Hexagonal CeIn2 from first principles

The starting structure is a calculated one from the Open Quantum Materials Database.

How was it computed?
The geometry is from PBEsol (our DFT code, 420 eV cutoff) under symmetry constraints. Values from the hybrid HSE06 (our DFT code) and the machine-learned potential MACE-MPA-0 follow a separate relaxation.

Computing times, on virtual CPUs of a shared AMD EPYC server
Method | k-points | One run
PBEsol (our DFT code) | 9×9×11 | 40 s on 1 CPU
r2SCAN (VASP) | 9×9×11 | not given
HSE06 (our DFT code) | 7×7×9 | 2.2 min on 8 CPUs
MACE-MPA-0 | n/a | under 1 s on 1 CPU
One run is the wall time to compute the 3-atom cell from scratch, at fixed geometry with those k-points, plus any analysis of its bands, orbitals and charges, which differs between methods.

HSE06 tends to make a metal's bands too wide and its moments too large, so a GGA is often nearer to measurement. Bulk CeIn2 was computed with parallel spins. At its relaxed geometry under PBEsol, the lower of two antiparallel starts ends about 15 meV per magnetic atom lower, so the moment, gap and stability given are not the ground state's.

Where are the atoms?
data_CeIn2
_symmetry_space_group_name_H-M 'P6/mmm'
_symmetry_Int_Tables_number 191
_cell_length_a 4.987
_cell_length_b 4.987
_cell_length_c 3.532
_cell_angle_alpha 90
_cell_angle_beta 90
_cell_angle_gamma 120
loop_
_atom_site_label
_atom_site_fract_x
_atom_site_fract_y
_atom_site_fract_z
In1 0.3333 0.6667 0
Ce1 0 0 0.5

What is known of its stability?
At 0 K, PBEsol finds no imaginary vibration at the zone centre, though MACE-MPA-0 finds it unstable, with imaginary vibration in a supercell of 48 atoms (down to 36i cm⁻¹).

What does the calculation predict?
Method | Formation energy (eV/atom) | Spin moment per atom (μB) | Volume per atom (Å³) | Bulk modulus (GPa)
PBEsol | −0.368 | 0.27 | 25.35 | 61
HSE06 | −0.539 | 0.29 | 26.39 | n/a
MACE-MPA-0 | −0.365 | n/a | 26.63 | 45

It has no band gap in PBEsol, and the states at the Fermi level are mainly Ce f. It has none in HSE06 either. SOGGA11 in the program VASP disagrees on the formation energy, giving −0.214 eV/atom.